Relaxed structures: HfW2C2

In HfW2C2, one C atom in 14 was replaced by B, Si or P. All runs used one cell of 35 atoms, in which the atoms and the lattice relaxed.

HfW2C2 (R-3m), relaxed in HSE06:
{"group": "R-3m", "cell": {"a": 3.081, "c": 22.319}, "sites": [["C", "6c", 0, 0, 0.3972], ["Hf", "3a", 0, 0, 0], ["W", "6c", 0, 0, 0.2177]]}

B substituting for C in HfW2C2 (R-3m), 1 in 14, relaxed in r2SCAN:
{"group": "R3", "cell": {"a": 8.202, "c": 22.323}, "sites": [["B", "3a", 0, 0, 0.8266], ["C", "3a", 0, 0, 0.0315], ["C", "9b", 0.0468, 0.2373, 0.4924], ["C", "9b", 0.0476, 0.2385, 0.6978], ["C", "9b", 0.1432, 0.714, 0.8258], ["C", "9b", 0.1435, 0.7148, 0.0313], ["Hf", "3a", 0, 0, 0.4287], ["Hf", "9b", 0.0469, 0.2381, 0.0953], ["Hf", "9b", 0.1413, 0.7145, 0.4279], ["W", "3a", 0, 0, 0.2109], ["W", "3a", 0, 0, 0.6463], ["W", "9b", 0.0479, 0.2411, 0.8782], ["W", "9b", 0.0483, 0.2385, 0.3127], ["W", "9b", 0.1414, 0.7126, 0.211], ["W", "9b", 0.1433, 0.7142, 0.6461]]}

B substituting for C in HfW2C2 (R-3m), 1 in 14, relaxed in PBEsol:
{"group": "R3", "cell": {"a": 8.155, "c": 22.242}, "sites": [["B", "3a", 0, 0, 0.1123], ["C", "3a", 0, 0, 0.3173], ["C", "9b", 0.0469, 0.2375, 0.7781], ["C", "9b", 0.0476, 0.2384, 0.9836], ["C", "9b", 0.1431, 0.7141, 0.1114], ["C", "9b", 0.1435, 0.7148, 0.3171], ["Hf", "3a", 0, 0, 0.7145], ["Hf", "9b", 0.0469, 0.238, 0.381], ["Hf", "9b", 0.141, 0.7146, 0.7135], ["W", "3a", 0, 0, 0.4965], ["W", "3a", 0, 0, 0.9321], ["W", "9b", 0.048, 0.2417, 0.164], ["W", "9b", 0.0481, 0.2383, 0.5985], ["W", "9b", 0.1414, 0.7127, 0.4966], ["W", "9b", 0.1433, 0.7143, 0.932]]}

B substituting for C in HfW2C2 (R-3m), 1 in 14, relaxed in HSE06:
{"group": "R3", "cell": {"a": 8.175, "c": 22.285}, "sites": [["B", "3a", 0, 0, 0.8874], ["C", "3a", 0, 0, 0.683], ["C", "9b", 0.0473, 0.8099, 0.555], ["C", "9b", 0.0481, 0.8102, 0.3498], ["C", "9b", 0.1425, 0.4281, 0.6833], ["C", "9b", 0.1428, 0.4293, 0.8883], ["Hf", "3a", 0, 0, 0.2855], ["Hf", "9b", 0.0478, 0.8078, 0.9531], ["Hf", "9b", 0.1422, 0.4286, 0.2857], ["W", "3a", 0, 0, 0.068], ["W", "3a", 0, 0, 0.5034], ["W", "9b", 0.0459, 0.808, 0.1699], ["W", "9b", 0.0476, 0.8099, 0.7349], ["W", "9b", 0.1396, 0.4251, 0.5026], ["W", "9b", 0.1431, 0.4282, 0.0682]]}

Si substituting for C in HfW2C2 (R-3m), 1 in 14, relaxed in r2SCAN:
{"group": "R3", "cell": {"a": 8.357, "c": 22.158}, "sites": [["C", "3a", 0, 0, 0.4563], ["C", "9b", 0.0413, 0.2311, 0.9178], ["C", "9b", 0.0467, 0.2369, 0.1254], ["C", "9b", 0.1379, 0.7137, 0.4594], ["C", "9b", 0.1441, 0.7164, 0.2504], ["Hf", "3a", 0, 0, 0.8574], ["Hf", "9b", 0.0473, 0.236, 0.5202], ["Hf", "9b", 0.1408, 0.7142, 0.8546], ["Si", "3a", 0, 0, 0.3113], ["W", "3a", 0, 0, 0.0751], ["W", "3a", 0, 0, 0.6377], ["W", "9b", 0.0286, 0.4178, 0.9744], ["W", "9b", 0.0456, 0.2327, 0.7429], ["W", "9b", 0.1284, 0.7024, 0.6367], ["W", "9b", 0.1461, 0.7206, 0.0721]]}

Si substituting for C in HfW2C2 (R-3m), 1 in 14, relaxed in PBEsol:
{"group": "R3", "cell": {"a": 8.31, "c": 22.075}, "sites": [["C", "3a", 0, 0, 0.5436], ["C", "9b", 0.0471, 0.8051, 0.2073], ["C", "9b", 0.049, 0.8107, 0.4165], ["C", "9b", 0.1434, 0.4301, 0.5411], ["C", "9b", 0.1434, 0.4357, 0.749], ["Hf", "3a", 0, 0, 0.1433], ["Hf", "9b", 0.0477, 0.8072, 0.8121], ["Hf", "9b", 0.1442, 0.4305, 0.1465], ["Si", "3a", 0, 0, 0.6858], ["W", "3a", 0, 0, 0.3627], ["W", "3a", 0, 0, 0.925], ["W", "9b", 0.0361, 0.7963, 0.0302], ["W", "9b", 0.0528, 0.8116, 0.5941], ["W", "9b", 0.0858, 0.3625, 0.3592], ["W", "9b", 0.1462, 0.4326, 0.9238]]}

Si substituting for C in HfW2C2 (R-3m), 1 in 14, relaxed in HSE06:
{"group": "R3", "cell": {"a": 8.333, "c": 22.107}, "sites": [["C", "3a", 0, 0, 0.4558], ["C", "9b", 0.0404, 0.2307, 0.9182], ["C", "9b", 0.0469, 0.2369, 0.1255], ["C", "9b", 0.1375, 0.7139, 0.4592], ["C", "9b", 0.1442, 0.7169, 0.2507], ["Hf", "3a", 0, 0, 0.8579], ["Hf", "9b", 0.0474, 0.2357, 0.5203], ["Hf", "9b", 0.1409, 0.7143, 0.8547], ["Si", "3a", 0, 0, 0.3081], ["W", "3a", 0, 0, 0.0754], ["W", "3a", 0, 0, 0.6378], ["W", "9b", 0.028, 0.4163, 0.9749], ["W", "9b", 0.0446, 0.2315, 0.7431], ["W", "9b", 0.1266, 0.7014, 0.6367], ["W", "9b", 0.1476, 0.7222, 0.0718]]}

P substituting for C in HfW2C2 (R-3m), 1 in 14, relaxed in r2SCAN:
{"group": "R3", "cell": {"a": 8.278, "c": 22.422}, "sites": [["C", "3a", 0, 0, 0.6847], ["C", "9b", 0.048, 0.8089, 0.5576], ["C", "9b", 0.0502, 0.8086, 0.3492], ["C", "9b", 0.1435, 0.4317, 0.8901], ["C", "9b", 0.1441, 0.4292, 0.683], ["Hf", "3a", 0, 0, 0.2842], ["Hf", "9b", 0.0494, 0.8071, 0.9545], ["Hf", "9b", 0.1442, 0.4301, 0.2874], ["P", "3a", 0, 0, 0.874], ["W", "3a", 0, 0, 0.0685], ["W", "3a", 0, 0, 0.5045], ["W", "9b", 0.046, 0.8052, 0.1708], ["W", "9b", 0.0497, 0.8095, 0.735], ["W", "9b", 0.1034, 0.3807, 0.5004], ["W", "9b", 0.1453, 0.4332, 0.0667]]}

P substituting for C in HfW2C2 (R-3m), 1 in 14, relaxed in PBEsol:
{"group": "R3", "cell": {"a": 8.224, "c": 22.347}, "sites": [["C", "3a", 0, 0, 0.3158], ["C", "9b", 0.0452, 0.2354, 0.7768], ["C", "9b", 0.0484, 0.2377, 0.9836], ["C", "9b", 0.1422, 0.7141, 0.1092], ["C", "9b", 0.1428, 0.717, 0.3174], ["Hf", "3a", 0, 0, 0.7154], ["Hf", "9b", 0.0471, 0.2368, 0.3795], ["Hf", "9b", 0.1397, 0.7161, 0.712], ["P", "3a", 0, 0, 0.1239], ["W", "3a", 0, 0, 0.4954], ["W", "3a", 0, 0, 0.9317], ["W", "9b", 0.0468, 0.2348, 0.6], ["W", "9b", 0.0509, 0.4407, 0.833], ["W", "9b", 0.1395, 0.7125, 0.4958], ["W", "9b", 0.1427, 0.7153, 0.9319]]}

P substituting for C in HfW2C2 (R-3m), 1 in 14, relaxed in HSE06:
{"group": "R3", "cell": {"a": 8.247, "c": 22.415}, "sites": [["C", "3a", 0, 0, 0.3151], ["C", "9b", 0.0449, 0.2349, 0.7766], ["C", "9b", 0.0484, 0.2374, 0.9836], ["C", "9b", 0.1413, 0.7169, 0.3174], ["C", "9b", 0.1422, 0.7154, 0.109], ["Hf", "3a", 0, 0, 0.7161], ["Hf", "9b", 0.0472, 0.2363, 0.3791], ["Hf", "9b", 0.141, 0.7163, 0.7122], ["P", "3a", 0, 0, 0.1269], ["W", "3a", 0, 0, 0.4955], ["W", "3a", 0, 0, 0.9316], ["W", "9b", 0.0443, 0.2318, 0.6], ["W", "9b", 0.0454, 0.434, 0.8332], ["W", "9b", 0.1372, 0.7131, 0.4957], ["W", "9b", 0.1434, 0.7173, 0.9315]]}
